Relaxed structures: ZrTa5Nb4

Films of ZrTa5Nb4 were cut with (110) or (101) faces. Each has the bulk's composition, and bare surfaces. Indices refer to the conventional cell of the ordered crystal (P4/mmm). On the cubic axes of the simpler crystal in which Zr and Nb aren't told apart, (110) is of the type {110} and (101) is of the type {510}. The in-plane lattice was held at the bulk's, and all atoms relaxed.

ZrTa5Nb4 (P4/mmm), relaxed in PBEsol:
{"group": "P4/mmm", "cell": {"a": 3.292, "c": 16.66}, "sites": [["Nb", "2g", 0, 0, 0.2054], ["Nb", "2g", 0, 0, 0.403], ["Ta", "1d", 0.5, 0.5, 0.5], ["Ta", "2h", 0.5, 0.5, 0.1134], ["Ta", "2h", 0.5, 0.5, 0.3038], ["Zr", "1a", 0, 0, 0]]}

The (110) surface of ZrTa5Nb4 (P4/mmm), 9.3 Å film, relaxed in r2SCAN:
40
Lattice="16.7565 0 0 0 4.7057 0 0 0 19.9828" pbc="T T F"
Zr 0 2.353 6.375
Nb 3.497 2.353 6.493
Nb 13.26 2.353 6.493
Ta 1.952 0 6.649
Ta 8.378 0 6.626
Ta 14.805 0 6.649
Nb 6.763 2.353 6.57
Nb 9.994 2.353 6.57
Ta 5.085 0 6.663
Ta 11.671 0 6.663
Ta 1.84 2.353 8.644
Ta 14.916 2.353 8.644
Zr 0 0 8.805
Nb 6.739 0 8.837
Nb 10.017 0 8.837
Ta 5.073 2.353 8.811
Ta 8.378 2.353 8.824
Ta 11.683 2.353 8.811
Nb 3.412 0 8.858
Nb 13.345 0 8.858
Nb 3.412 2.353 11.125
Nb 6.739 2.353 11.146
Nb 10.017 2.353 11.146
Nb 13.345 2.353 11.125
Ta 5.073 0 11.172
Ta 8.378 0 11.158
Ta 11.683 0 11.172
Zr 0 2.353 11.178
Ta 1.84 0 11.339
Ta 14.916 0 11.339
Ta 1.952 2.353 13.334
Ta 5.085 2.353 13.32
Ta 11.671 2.353 13.32
Ta 14.805 2.353 13.334
Nb 6.763 0 13.412
Nb 9.994 0 13.412
Ta 8.378 2.353 13.357
Nb 3.497 0 13.49
Nb 13.26 0 13.49
Zr 0 0 13.608

The (110) surface of ZrTa5Nb4 (P4/mmm), 9.3 Å film, relaxed in PBEsol:
40
Lattice="16.6601 0 0 0 4.6553 0 0 0 19.9828" pbc="T T F"
Zr 0 2.328 6.424
Nb 3.458 2.328 6.544
Nb 13.202 2.328 6.544
Ta 8.33 0 6.635
Nb 6.719 2.328 6.599
Nb 9.941 2.328 6.599
Ta 1.916 0 6.666
Ta 5.06 0 6.673
Ta 11.6 0 6.673
Ta 14.744 0 6.666
Ta 1.818 2.328 8.696
Ta 14.842 2.328 8.696
Zr 0 0 8.818
Nb 6.702 0 8.842
Nb 9.958 0 8.842
Ta 5.048 2.328 8.822
Ta 8.33 2.328 8.832
Ta 11.612 2.328 8.822
Nb 3.393 0 8.861
Nb 13.267 0 8.861
Nb 3.393 2.328 11.122
Nb 6.702 2.328 11.141
Nb 9.958 2.328 11.141
Nb 13.267 2.328 11.122
Ta 5.048 0 11.16
Ta 8.33 0 11.151
Ta 11.612 0 11.16
Zr 0 2.328 11.165
Ta 1.818 0 11.287
Ta 14.842 0 11.287
Ta 1.916 2.328 13.317
Ta 5.06 2.328 13.31
Ta 8.33 2.328 13.348
Ta 11.6 2.328 13.31
Ta 14.744 2.328 13.317
Nb 3.458 0 13.439
Nb 6.719 0 13.384
Nb 9.941 0 13.384
Nb 13.202 0 13.439
Zr 0 0 13.559

The (101) surface of ZrTa5Nb4 (P4/mmm), 9.7 Å film, relaxed in r2SCAN:
30
Lattice="17.0837 0 0 0 3.3274 0 0 0 22.0612" pbc="T T F"
Nb 10.007 0 6.721
Ta 1.703 1.664 6.679
Nb 13.146 0 7.289
Ta 4.743 1.664 7.372
Zr 16.497 0 7.509
Ta 8.062 1.664 7.799
Nb 2.75 0 8.429
Ta 11.171 1.664 8.531
Ta 14.345 1.664 9.007
Nb 6.044 0 9.051
Ta 0.762 1.664 9.556
Nb 9.23 0 9.742
Ta 4.004 1.664 10.334
Nb 12.515 0 10.394
Zr 15.8 0 11.031
Ta 7.258 1.664 11.031
Nb 2.001 0 11.667
Ta 10.513 1.664 11.727
Nb 5.286 0 12.32
Ta 13.755 1.664 12.505
Nb 8.472 0 13.01
Ta 0.171 1.664 13.055
Ta 3.345 1.664 13.53
Nb 11.766 0 13.632
Ta 6.454 1.664 14.262
Zr 15.103 0 14.553
Ta 9.774 1.664 14.689
Nb 1.37 0 14.773
Nb 4.509 0 15.34
Ta 12.813 1.664 15.382

The (101) surface of ZrTa5Nb4 (P4/mmm), 9.7 Å film, relaxed in PBEsol:
30
Lattice="16.9822 0 0 0 3.2918 0 0 0 22.0612" pbc="T T F"
Ta 1.693 1.646 6.699
Nb 9.954 0 6.769
Nb 13.071 0 7.323
Ta 4.696 1.646 7.377
Zr 16.409 0 7.543
Ta 8.018 1.646 7.833
Nb 2.732 0 8.454
Ta 11.119 1.646 8.569
Ta 14.288 1.646 9.027
Nb 6.012 0 9.052
Ta 0.752 1.646 9.587
Nb 9.179 0 9.769
Ta 3.988 1.646 10.326
Nb 12.452 0 10.403
Zr 15.706 0 11.031
Ta 7.215 1.646 11.031
Nb 1.978 0 11.658
Ta 10.442 1.646 11.735
Nb 5.251 0 12.292
Ta 13.678 1.646 12.474
Nb 8.418 0 13.009
Ta 0.142 1.646 13.034
Ta 3.311 1.646 13.492
Nb 11.698 0 13.607
Ta 6.412 1.646 14.229
Zr 15.003 0 14.518
Nb 1.359 0 14.739
Ta 9.734 1.646 14.684
Nb 4.476 0 15.292
Ta 12.737 1.646 15.362
